Computed properties of Ti2W4MnCo (P21/m)

Ti2W4MnCo was built from TiW2Mn (P4/nmm) by making a 2 + 2 superlattice of Mn and Co (100) planes ({110} on the underlying cubic axes).

How was it computed?
VASP relaxed the cell in PBEsol, with PBE PAW potentials (Ti_sv, Mn_pv, Co, W_sv), a 500 eV cutoff, Gaussian smearing of 0.1 eV. That geometry also served for r2SCAN (VASP). A copy was also relaxed with the machine-learned potential MACE-MPA-0.

Computing times, on virtual CPUs of a shared Intel Xeon server
Method | k-points | One run
PBEsol (VASP) | 8×6×4 | not given
r2SCAN (VASP) | 8×6×4 | not given
MACE-MPA-0 | n/a | under 1 s on 1 CPU
PBEsol+DMFT (w2dynamics) | 8×6×4 | 29 min on 16 CPUs
One run is the wall time to compute the 16-atom cell from scratch, at fixed geometry with those k-points, plus any analysis of its bands, orbitals and charges, which differs between methods. DMFT's k-points and times are for primitive cells, which can have fewer atoms, and one run covers its bands and all the iterations of its loop.

The formation energy's elemental references include antiferromagnetic fcc Mn. The spins were started parallel, and another order may lie lower.

What does the calculation predict?
Property | Method and value
Formation energy (eV/atom) | PBEsol gives −0.095, MACE-MPA-0 gives −0.085
Spin moment per atom (μB) | PBEsol gives 0.13, r2SCAN gives 0.19
Volume per atom (Å³) | PBEsol gives 14.33, MACE-MPA-0 gives 14.88
Bulk modulus (GPa) | MACE-MPA-0 gives 231

It has no band gap in PBEsol. r2SCAN-L in the program VASP has no result, as it failed a test of convergence. Dynamical mean-field theory (PBEsol+DMFT in w2dynamics; U = 7.3 eV and J = 0.88 eV on Co d; U = 6 eV and J = 0.76 eV on Mn d; U = 3.7 eV and J = 0.57 eV on Ti d) describes the paramagnet at 600 K. Such results depend on U and J. The paramagnet is a Fermi liquid. It has a mass enhancement of 1.4 and no large unscreened d moment.

What is known of its stability?
At 0 K, MACE-MPA-0 finds no imaginary vibration in a supercell of 64 atoms.

Where are the atoms?
The crystal is monoclinic (P21/m). Its primitive cell in POSCAR format:
Ti2W4MnCo
1.0
0 -4.3511 0
-6.0646 0 -0.0041
-0.0057 0 -8.6873
Ti Co Mn W
4 2 2 8
Direct
0 0.2687 0.7493
0 0.2668 0.2516
0.5 0.7313 0.0007
0.5 0.7332 0.4984
0 0.5007 0.0039
0.5 0.4993 0.7461
0 0.4999 0.4995
0.5 0.5001 0.2505
0 0.9998 0.9995
0 0.0002 0.5006
0.5 0.0002 0.7505
0.5 0.9998 0.2494
0 0.7492 0.7474
0 0.7442 0.2527
0.5 0.2508 0.0026
0.5 0.2558 0.4973